Relaxed structures: Al2SeS

Sheets with different numbers of (0001) layers were taken from layered Al2SeS, stacked as in the bulk. Each sheet stands free in vacuum, and its atoms and in-plane lattice relaxed.

A sheet of Al2SeS (P3m1), 1 layer, relaxed in PBE+D3(BJ) (VASP):
4
Lattice="3.6382 0 0 -1.8191 3.1508 0 0 0 17.8107" pbc="T T F"
Se 1.819 1.05 6.496
Al 0 2.101 7.716
Al 0 2.101 10.286
S 1.819 1.05 11.316

A sheet of Al2SeS (P3m1), 2 layers, relaxed in PBE+D3(BJ) (VASP):
8
Lattice="3.6377 0 0 -1.8188 3.1503 0 0 0 25.7402" pbc="T T F"
Se 1.819 1.05 6.495
Al 0 2.1 7.715
Al 0 2.1 10.284
S 1.819 1.05 11.309
S 0 0 14.431
Al 1.819 1.05 15.456
Al 1.819 1.05 18.025
Se 0 0 19.245

A sheet of Al2SeS (P3m1), 4 layers, relaxed in PBE+D3(BJ) (VASP):
16
Lattice="3.6375 0 0 -1.8187 3.1502 0 0 0 41.7186" pbc="T T F"
Se 1.819 1.05 6.513
Al 0 2.1 7.732
Al 0 2.1 10.301
S 1.819 1.05 11.326
S 0 0 14.437
Al 1.819 1.05 15.461
Al 1.819 1.05 18.027
Se 0 0 19.244
Se 1.819 1.05 22.473
Al 0 2.1 23.69
Al 0 2.1 26.257
S 1.819 1.05 27.281
S 0 0 30.394
Al 1.819 1.05 31.418
Al 1.819 1.05 33.987
Se 0 0 35.207
